Relaxed structures: In2GaAlS6

In In2GaAlS6, one In atom in 6 (site 1 of 2) was replaced by Sc, Mo or Sn. All runs used one cell of 30 atoms, in which the atoms and the lattice relaxed.

Sc substituting for In (site 1 of 2) in In2GaAlS6 (R3), 1 in 6, relaxed in PBEsol (GPAW):
30
Lattice="-6.2996 0 0 -3.1498 -5.4556 0 0 0 17.1087" pbc="T T T"
In -3.15 -1.819 0.465
S -5.28 -5.202 1.489
S -8.165 -3.738 1.489
S -5.454 -1.971 1.489
Ga 0 0 2.63
Al -6.3 -3.637 3.059
S -7.547 -5.316 4.226
S -4.222 -3.878 4.226
S -7.129 -1.718 4.226
In -3.15 -1.819 5.219
In 0 0 6.182
S -2.124 -3.377 7.197
S -5.012 -1.928 7.197
S -2.314 -0.151 7.197
Ga -6.3 -3.637 8.338
Al -3.15 -1.819 8.778
S -7.214 -5.367 9.915
S -4.344 -3.564 9.915
S -7.34 -1.98 9.915
Sc 0 0 11.065
In -6.3 -3.637 11.776
S -2.287 -3.783 12.889
S -5.283 -1.583 12.889
S -1.879 -0.089 12.889
Ga -3.15 -1.819 14.028
Al 0 0 14.46
S -3.979 -3.535 15.62
S -1.249 -1.678 15.62
S -4.222 -0.242 15.62
In -6.3 -3.637 16.617

Mo substituting for In (site 1 of 2) in In2GaAlS6 (R3), 1 in 6, spin-polarized, relaxed in PBEsol (GPAW):
30
Lattice="-6.2924 0 0 -3.1462 -5.4494 0 0 0 16.9921" pbc="T T T"
In -3.146 -1.816 0.431
S -5.272 -5.201 1.476
S -8.161 -3.732 1.476
S -5.444 -1.965 1.476
Ga 0 0 2.624
Al -6.292 -3.633 3.045
S -7.54 -5.304 4.217
S -4.221 -3.878 4.217
S -7.116 -1.717 4.217
In -3.146 -1.816 5.196
In 0 0 6.188
S -2.122 -3.362 7.183
S -4.996 -1.931 7.183
S -2.32 -0.157 7.183
Ga -6.292 -3.633 8.29
Al -3.146 -1.816 8.771
S -7.299 -5.359 9.88
S -4.294 -3.642 9.88
S -7.283 -1.898 9.88
Mo 0 0 11.036
In -6.292 -3.633 11.65
S -2.29 -3.824 12.748
S -5.313 -1.554 12.748
S -1.836 -0.071 12.748
Ga -3.146 -1.816 13.842
Al 0 0 14.369
S -3.988 -3.515 15.473
S -1.255 -1.697 15.473
S -4.196 -0.238 15.473
In -6.292 -3.633 16.506

Sn substituting for In (site 1 of 2) in In2GaAlS6 (R3), 1 in 6, spin-polarized, relaxed in PBEsol (GPAW):
30
Lattice="-6.3243 0 0 -3.1621 -5.477 0 0 0 17.1972" pbc="T T T"
In -3.162 -1.826 0.475
S -5.302 -5.223 1.502
S -8.197 -3.751 1.502
S -5.474 -1.98 1.502
Ga 0 0 2.625
Al -6.324 -3.651 3.066
S -7.572 -5.343 4.23
S -4.236 -3.886 4.23
S -7.165 -1.725 4.23
In -3.162 -1.826 5.232
In 0 0 6.153
S -2.142 -3.407 7.216
S -5.042 -1.919 7.216
S -2.303 -0.151 7.216
Ga -6.324 -3.651 8.344
Al -3.162 -1.826 8.765
S -7.091 -5.38 9.967
S -4.444 -3.451 9.967
S -7.438 -2.123 9.967
Sn 0 0 10.998
In -6.324 -3.651 11.936
S -2.299 -3.788 13.006
S -5.293 -1.592 13.006
S -1.894 -0.097 13.006
Ga -3.162 -1.826 14.145
Al 0 0 14.552
S -3.994 -3.556 15.73
S -1.248 -1.681 15.73
S -4.245 -0.24 15.73
In -6.324 -3.651 16.715
